Relaxed structures: SnTiMoS6

In SnTiMoS6, every S atom was replaced by Se or Te. Each began in the structure of SnTiMoS6, and the atoms and the lattice relaxed within its symmetry.

SnTiMoS6 (Cm), unstable to distortion according to a learned potential, relaxed in LDA (CP2K):
{"group": "Cm", "cell": {"a": 12.427, "b": 3.36, "c": 8.081, "beta": 102.86}, "sites": [["Mo", "2a", 0.1495, 0.5, 0.3121], ["S", "2a", 0.0134, 0, 0.3148], ["S", "2a", 0.1479, 0.5, 0.0204], ["S", "2a", 0.1821, 0.5, 0.6193], ["S", "2a", 0.2958, 0, 0.3437], ["S", "2a", 0.3682, 0, 0.9902], ["S", "2a", 0.4922, 0.5, 0.7097], ["Sn", "2a", 0.3397, 0, 0.6703], ["Ti", "2a", 0.0113, 0, 0.0194]]}

SnTiMoSe6 (Cm), unstable to distortion according to a learned potential, relaxed in LDA (CP2K):
{"group": "Cm", "cell": {"a": 13.349, "b": 3.458, "c": 8.508, "beta": 103.87}, "sites": [["Mo", "2a", 0.1459, 0.5, 0.3103], ["Se", "2a", 0.0095, 0, 0.3157], ["Se", "2a", 0.1508, 0.5, 0.018], ["Se", "2a", 0.1786, 0.5, 0.6159], ["Se", "2a", 0.2924, 0, 0.3429], ["Se", "2a", 0.3712, 0, 0.9907], ["Se", "2a", 0.4945, 0.5, 0.7125], ["Sn", "2a", 0.3405, 0, 0.6691], ["Ti", "2a", 0.0166, 0, 0.0248]]}

SnTiMoTe6 (Cm), unstable to distortion according to a learned potential, relaxed in rev-vdW-DF2 (VASP):
{"group": "Cm", "cell": {"a": 14.695, "b": 3.733, "c": 9.225, "beta": 102.96}, "sites": [["Mo", "2a", 0.1406, 0.5, 0.303], ["Sn", "2a", 0.3387, 0, 0.666], ["Te", "2a", 0.0053, 0, 0.3208], ["Te", "2a", 0.1575, 0.5, 0.0134], ["Te", "2a", 0.1714, 0.5, 0.6077], ["Te", "2a", 0.2849, 0, 0.3365], ["Te", "2a", 0.3785, 0, 0.9954], ["Te", "2a", 0.4983, 0.5, 0.7215], ["Ti", "2a", 0.0249, 0, 0.0357]]}

SnTiMoTe6 (Cm), unstable to distortion according to a learned potential, relaxed in LDA (CP2K):
{"group": "Cm", "cell": {"a": 14.449, "b": 3.703, "c": 9.137, "beta": 103.33}, "sites": [["Mo", "2a", 0.1409, 0.5, 0.3028], ["Sn", "2a", 0.3386, 0, 0.6666], ["Te", "2a", 0.0049, 0, 0.3194], ["Te", "2a", 0.1574, 0.5, 0.0137], ["Te", "2a", 0.1728, 0.5, 0.6085], ["Te", "2a", 0.2866, 0, 0.3393], ["Te", "2a", 0.3776, 0, 0.9934], ["Te", "2a", 0.4968, 0.5, 0.7213], ["Ti", "2a", 0.0245, 0, 0.0349]]}

SnTiMoSe6 (Cm), held on the lattice of SnTiMoS6, relaxed in rev-vdW-DF2 (VASP):
{"group": "Cm", "cell": {"a": 12.956, "b": 3.412, "c": 8.304, "beta": 104.43}, "sites": [["Mo", "2a", 0.1438, 0.5, 0.3065], ["Se", "2a", 0.0031, 0, 0.3212], ["Se", "2a", 0.1568, 0.5, 0.0115], ["Se", "2a", 0.1745, 0.5, 0.6206], ["Se", "2a", 0.2965, 0, 0.3396], ["Se", "2a", 0.3671, 0, 0.9943], ["Se", "2a", 0.4999, 0.5, 0.71], ["Sn", "2a", 0.3399, 0, 0.6698], ["Ti", "2a", 0.0183, 0, 0.0266]]}

SnTiMoSe6 (Cm), held on the lattice of SnTiMoS6, relaxed in LDA (CP2K):
{"group": "Cm", "cell": {"a": 12.429, "b": 3.36, "c": 8.081, "beta": 102.87}, "sites": [["Mo", "2a", 0.1436, 0.5, 0.305], ["Se", "2a", 0.0012, 0, 0.7096], ["Se", "2a", 0.1602, 0.5, 0.007], ["Se", "2a", 0.1719, 0.5, 0.6211], ["Se", "2a", 0.2996, 0, 0.3396], ["Se", "2a", 0.3657, 0, 0.9961], ["Se", "2a", 0.4992, 0.5, 0.3232], ["Sn", "2a", 0.339, 0, 0.6708], ["Ti", "2a", 0.0197, 0, 0.0277]]}
